Relaxed structures: CsRhS2

Superlattices of CsRhS2 and CsNiS2 were built with (11-20) interfaces. Each has n planes of Rh and then n of Ni, and n was varied. Indices refer to the conventional cell of the ordered crystal (R-3m). Each stands free: its atoms and lattice relaxed, so the two kinds of layer share one in-plane lattice. The two pure crystals are given unstrained, in the same structure.

CsRhS2 (R-3m), relaxed in HSE06:
{"group": "R-3m", "cell": {"a": 3.727, "c": 22.109}, "sites": [["Cs", "3a", 0, 0, 0], ["Rh", "3b", 0, 0, 0.5], ["S", "6c", 0, 0, 0.2166]]}

CsRhS2 (R-3m), relaxed in HISS:
{"group": "R-3m", "cell": {"a": 3.702, "c": 22.23}, "sites": [["Cs", "3a", 0, 0, 0], ["Rh", "3b", 0, 0, 0.5], ["S", "6c", 0, 0, 0.2171]]}

Cs2NiRhS4 (P2/m), 1 + 1 superlattice, spin-polarized, relaxed in PBEsol:
{"group": "P2/m", "cell": {"a": 6.376, "b": 3.68, "c": 7.552, "beta": 106.89}, "sites": [["Cs", "1a", 0, 0, 0], ["Cs", "1e", 0.5, 0.5, 0], ["Ni", "1g", 0.5, 0, 0.5], ["Rh", "1f", 0, 0.5, 0.5], ["S", "2m", 0.2168, 0, 0.6522], ["S", "2n", 0.2872, 0.5, 0.355]]}

Cs2NiRhS4 (P2/m), 1 + 1 superlattice, spin-polarized, relaxed in HSE06:
{"group": "P2/m", "cell": {"a": 6.418, "b": 3.723, "c": 7.855, "beta": 108.11}, "sites": [["Cs", "1a", 0, 0, 0], ["Cs", "1e", 0.5, 0.5, 0], ["Ni", "1g", 0.5, 0, 0.5], ["Rh", "1f", 0, 0.5, 0.5], ["S", "2m", 0.2098, 0, 0.6622], ["S", "2n", 0.2816, 0.5, 0.3602]]}

Cs2NiRhS4 (P2/m), 1 + 1 superlattice, spin-polarized, relaxed in HISS:
{"group": "P2/m", "cell": {"a": 6.297, "b": 3.818, "c": 7.854, "beta": 109.16}, "sites": [["Cs", "1a", 0, 0, 0], ["Cs", "1e", 0.5, 0.5, 0], ["Ni", "1g", 0.5, 0, 0.5], ["Rh", "1f", 0, 0.5, 0.5], ["S", "2m", 0.2108, 0, 0.662], ["S", "2n", 0.2819, 0.5, 0.3584]]}

Cs2NiRhS4 (P2/c), 2 + 2 superlattice, spin-polarized, relaxed in PBEsol:
{"group": "P2/c", "cell": {"a": 7.51, "b": 7.371, "c": 6.366, "beta": 105.94}, "sites": [["Cs", "2e", 0, 0.1241, 0.75], ["Cs", "2e", 0, 0.3734, 0.25], ["Ni", "2f", 0.5, 0.3743, 0.75], ["Rh", "2f", 0.5, 0.1272, 0.25], ["S", "4g", 0.3498, 0.1247, 0.5359], ["S", "4g", 0.3533, 0.3765, 0.0285]]}

Cs2NiRhS4 (P2/c), 2 + 2 superlattice, spin-polarized, relaxed in HSE06:
{"group": "P2/c", "cell": {"a": 7.708, "b": 7.44, "c": 6.417, "beta": 104.92}, "sites": [["Cs", "2e", 0, 0.1232, 0.75], ["Cs", "2e", 0, 0.3732, 0.25], ["Ni", "2f", 0.5, 0.3715, 0.75], ["Rh", "2f", 0.5, 0.1239, 0.25], ["S", "4g", 0.3463, 0.1195, 0.533], ["S", "4g", 0.3513, 0.3687, 0.0256]]}

Cs2NiRhS4 (P2/c), 2 + 2 superlattice, spin-polarized, relaxed in HISS:
{"group": "P2/c", "cell": {"a": 7.719, "b": 7.403, "c": 6.394, "beta": 104.81}, "sites": [["Cs", "2e", 0, 0.1236, 0.75], ["Cs", "2e", 0, 0.3732, 0.25], ["Ni", "2f", 0.5, 0.3711, 0.75], ["Rh", "2f", 0.5, 0.1239, 0.25], ["S", "4g", 0.3452, 0.1194, 0.5323], ["S", "4g", 0.35, 0.3691, 0.0261]]}

Cs2NiRhS4 (P2/m), 3 + 3 superlattice, spin-polarized, relaxed in r2SCAN:
{"group": "P2/m", "cell": {"a": 6.403, "b": 11.157, "c": 7.766, "beta": 105.55}, "sites": [["Cs", "1b", 0, 0.5, 0], ["Cs", "1d", 0.5, 0, 0], ["Cs", "2i", 0, 0.1676, 0], ["Cs", "2j", 0.5, 0.335, 0], ["Ni", "1c", 0, 0, 0.5], ["Ni", "2l", 0.5, 0.1669, 0.5], ["Rh", "1h", 0.5, 0.5, 0.5], ["Rh", "2k", 0, 0.3311, 0.5], ["S", "2m", 0.2738, 0, 0.3541], ["S", "2n", 0.215, 0.5, 0.6501], ["S", "4o", 0.22, 0.1688, 0.6534], ["S", "4o", 0.2844, 0.3332, 0.349]]}

Cs2NiRhS4 (P2/m), 3 + 3 superlattice, spin-polarized, relaxed in PBEsol:
{"group": "P2/m", "cell": {"a": 6.372, "b": 11.065, "c": 7.515, "beta": 106.13}, "sites": [["Cs", "1b", 0, 0.5, 0], ["Cs", "1d", 0.5, 0, 0], ["Cs", "2i", 0, 0.1665, 0], ["Cs", "2j", 0.5, 0.3345, 0], ["Ni", "1c", 0, 0, 0.5], ["Ni", "2l", 0.5, 0.1662, 0.5], ["Rh", "1h", 0.5, 0.5, 0.5], ["Rh", "2k", 0, 0.3305, 0.5], ["S", "2m", 0.2795, 0, 0.3603], ["S", "2n", 0.215, 0.5, 0.6495], ["S", "4o", 0.2193, 0.1666, 0.6502], ["S", "4o", 0.286, 0.3314, 0.3509]]}

Cs2NiRhS4 (P2/m), 3 + 3 superlattice, spin-polarized, relaxed in HSE06:
{"group": "P2/m", "cell": {"a": 6.425, "b": 11.155, "c": 7.741, "beta": 105.39}, "sites": [["Cs", "1b", 0, 0.5, 0], ["Cs", "1d", 0.5, 0, 0], ["Cs", "2i", 0, 0.1686, 0], ["Cs", "2j", 0.5, 0.3359, 0], ["Ni", "1c", 0, 0, 0.5], ["Ni", "2l", 0.5, 0.1689, 0.5], ["Rh", "1h", 0.5, 0.5, 0.5], ["Rh", "2k", 0, 0.3324, 0.5], ["S", "2m", 0.2706, 0, 0.3525], ["S", "2n", 0.2142, 0.5, 0.6485], ["S", "4o", 0.2178, 0.1709, 0.6545], ["S", "4o", 0.2823, 0.3359, 0.3486]]}

Cs2NiRhS4 (P2/m), 3 + 3 superlattice, spin-polarized, relaxed in HISS:
{"group": "P2/m", "cell": {"a": 6.409, "b": 11.087, "c": 7.756, "beta": 105.28}, "sites": [["Cs", "1b", 0, 0.5, 0], ["Cs", "1d", 0.5, 0, 0], ["Cs", "2i", 0, 0.1686, 0], ["Cs", "2j", 0.5, 0.3363, 0], ["Ni", "1c", 0, 0, 0.5], ["Ni", "2l", 0.5, 0.1711, 0.5], ["Rh", "1h", 0.5, 0.5, 0.5], ["Rh", "2k", 0, 0.3325, 0.5], ["S", "2m", 0.27, 0, 0.3541], ["S", "2n", 0.2145, 0.5, 0.6493], ["S", "4o", 0.2174, 0.1709, 0.6564], ["S", "4o", 0.2809, 0.3359, 0.3464]]}

CsNiS2 (R-3m), spin-polarized, relaxed in PBEsol:
{"group": "R-3m", "cell": {"a": 3.617, "c": 22.003}, "sites": [["Cs", "3a", 0, 0, 0], ["Ni", "3b", 0, 0, 0.5], ["S", "6c", 0, 0, 0.2158]]}

CsNiS2 (R-3m), spin-polarized, relaxed in HSE06:
{"group": "R-3m", "cell": {"a": 3.672, "c": 22.939}, "sites": [["Cs", "3a", 0, 0, 0], ["Ni", "3b", 0, 0, 0.5], ["S", "6c", 0, 0, 0.2178]]}

CsNiS2 (R-3m), spin-polarized, relaxed in HISS:
{"group": "R-3m", "cell": {"a": 3.662, "c": 23.003}, "sites": [["Cs", "3a", 0, 0, 0], ["Ni", "3b", 0, 0, 0.5], ["S", "6c", 0, 0, 0.2184]]}
